Relaxed structures: Hf2Ti2CN3

Films of Hf2Ti2CN3 with (11-20) faces were cut to different thicknesses. Each has the bulk's composition, and bare surfaces. Indices refer to the conventional cell of the ordered crystal (R-3m). The in-plane lattice was held at the bulk's, and all atoms relaxed.

Hf2Ti2CN3 (R-3m), relaxed in PBE (Quantum ESPRESSO):
{"group": "R-3m", "cell": {"a": 3.141, "c": 30.564}, "sites": [["C", "3b", 0, 0, 0.5], ["Hf", "6c", 0, 0, 0.3773], ["N", "3a", 0, 0, 0], ["N", "6c", 0, 0, 0.2477], ["Ti", "6c", 0, 0, 0.1283]]}

The (11-20) surface of Hf2Ti2CN3 (R-3m), 4.7 Å film, relaxed in PBE (Quantum ESPRESSO):
24
Lattice="10.3481 -0.0017 0 -0.9527 5.3568 0 0 0 16.1381" pbc="T T F"
C 5.174 -0.001 6.52
Hf 8.85 0.586 6.528
N -0.476 2.678 6.53
Hf 0.545 4.769 6.528
N 2.372 1.349 6.56
N 7.024 4.006 6.56
Ti 6.079 1.987 6.711
Ti 3.317 3.368 6.711
N 0 0 8.069
Ti 3.833 0.68 8.069
N 7.512 1.272 8.069
Hf 0.967 2.048 8.069
C 4.698 2.678 8.069
Hf 8.428 3.307 8.069
N 1.883 4.083 8.069
Ti 5.563 4.675 8.069
Ti 6.079 1.987 9.427
Ti 3.317 3.368 9.427
C 5.174 -0.001 9.618
Hf 8.85 0.586 9.61
N 2.372 1.349 9.578
N -0.476 2.678 9.609
N 7.024 4.006 9.578
Hf 0.545 4.769 9.61

The (11-20) surface of Hf2Ti2CN3 (R-3m), 6.3 Å film, relaxed in PBE (Quantum ESPRESSO):
32
Lattice="10.3481 -0.0017 0 -0.9527 5.3568 0 0 0 17.7072" pbc="T T F"
Hf 8.903 0.607 6.484
N -0.476 2.678 6.508
Hf 0.493 4.748 6.484
C 5.174 -0.001 6.593
N 2.384 1.37 6.579
N 7.012 3.985 6.579
Ti 6.097 1.984 6.775
Ti 3.298 3.371 6.775
N 0 0 8.005
Ti 3.805 0.681 7.961
N 7.505 1.302 8.015
Hf 0.969 2.039 8.007
Hf 8.426 3.316 8.007
N 1.89 4.053 8.015
Ti 5.59 4.674 7.961
C 4.698 2.678 8.05
C 5.174 -0.001 9.657
Hf 8.902 0.638 9.701
N 2.366 1.375 9.692
Ti 6.067 1.996 9.746
N -0.476 2.678 9.703
Ti 3.329 3.359 9.746
N 7.029 3.98 9.692
Hf 0.493 4.717 9.701
Ti 3.774 0.692 10.932
Ti 5.621 4.663 10.932
N 7.488 1.307 11.128
C 4.698 2.678 11.114
N 1.908 4.048 11.128
N 0 0 11.199
Hf 0.969 2.07 11.223
Hf 8.427 3.285 11.223

The (11-20) surface of Hf2Ti2CN3 (R-3m), 7.8 Å film, relaxed in PBE (Quantum ESPRESSO):
40
Lattice="10.3481 -0.0017 0 -0.9527 5.3568 0 0 0 19.2763" pbc="T T F"
Hf 8.868 0.581 6.475
N -0.476 2.678 6.538
Hf 0.528 4.774 6.475
C 5.174 -0.001 6.588
N 2.394 1.338 6.582
N 7.001 4.017 6.582
Ti 6.075 1.954 6.767
Ti 3.32 3.401 6.767
N 0 0 7.984
Ti 3.832 0.682 8.033
N 7.492 1.294 8.036
Hf 0.984 2.045 7.96
Hf 8.411 3.31 7.96
N 1.904 4.061 8.036
Ti 5.563 4.673 8.033
C 4.698 2.678 8.076
C 5.174 -0.001 9.638
Hf 8.885 0.639 9.638
N 2.351 1.366 9.638
Ti 6.049 1.976 9.638
N -0.476 2.678 9.638
Ti 3.346 3.379 9.638
N 7.045 3.989 9.638
Hf 0.511 4.716 9.638
Ti 3.832 0.682 11.244
N 7.492 1.294 11.24
C 4.698 2.678 11.2
N 1.904 4.061 11.24
Ti 5.563 4.673 11.244
N 0 0 11.292
Hf 0.984 2.045 11.316
Hf 8.411 3.31 11.316
Ti 6.075 1.954 12.51
Ti 3.32 3.401 12.51
C 5.174 -0.001 12.689
N 2.394 1.338 12.694
N -0.476 2.678 12.738
N 7.001 4.017 12.694
Hf 8.868 0.581 12.802
Hf 0.528 4.774 12.802
